Relaxed structures: CsNaCl2

Biaxial strain was applied to CsNaCl2 in the (0001) plane. Positive strain is tensile. Indices refer to the conventional cell of the ordered crystal (R-3m). The atoms and the rest of the lattice relaxed, so that the only stress is the imposed one.

CsNaCl2 (R-3m), -1.5% biaxial strain in the (0001) plane, relaxed in PBE (VASP):
{"group": "R-3m", "cell": {"a": 4.377, "c": 22.994}, "sites": [["Cl", "6c", 0, 0, 0.2669], ["Cs", "3b", 0, 0, 0.5], ["Na", "3a", 0, 0, 0]]}

CsNaCl2 (R-3m), +1.5% biaxial strain in the (0001) plane, relaxed in PBE (VASP):
{"group": "R-3m", "cell": {"a": 4.51, "c": 22.464}, "sites": [["Cl", "6c", 0, 0, 0.2669], ["Cs", "3b", 0, 0, 0.5], ["Na", "3a", 0, 0, 0]]}

CsNaCl2 (R-3m), +3% biaxial strain in the (0001) plane, relaxed in PBE (VASP):
{"group": "R-3m", "cell": {"a": 4.577, "c": 22.191}, "sites": [["Cl", "6c", 0, 0, 0.2669], ["Cs", "3b", 0, 0, 0.5], ["Na", "3a", 0, 0, 0]]}

CsNaCl2 (R-3m), +3% biaxial strain in the (0001) plane, other dimensions held, relaxed in PBE (VASP):
{"group": "R-3m", "cell": {"a": 4.577, "c": 22.731}, "sites": [["Cl", "6c", 0, 0, 0.2663], ["Cs", "3b", 0, 0, 0.5], ["Na", "3a", 0, 0, 0]]}
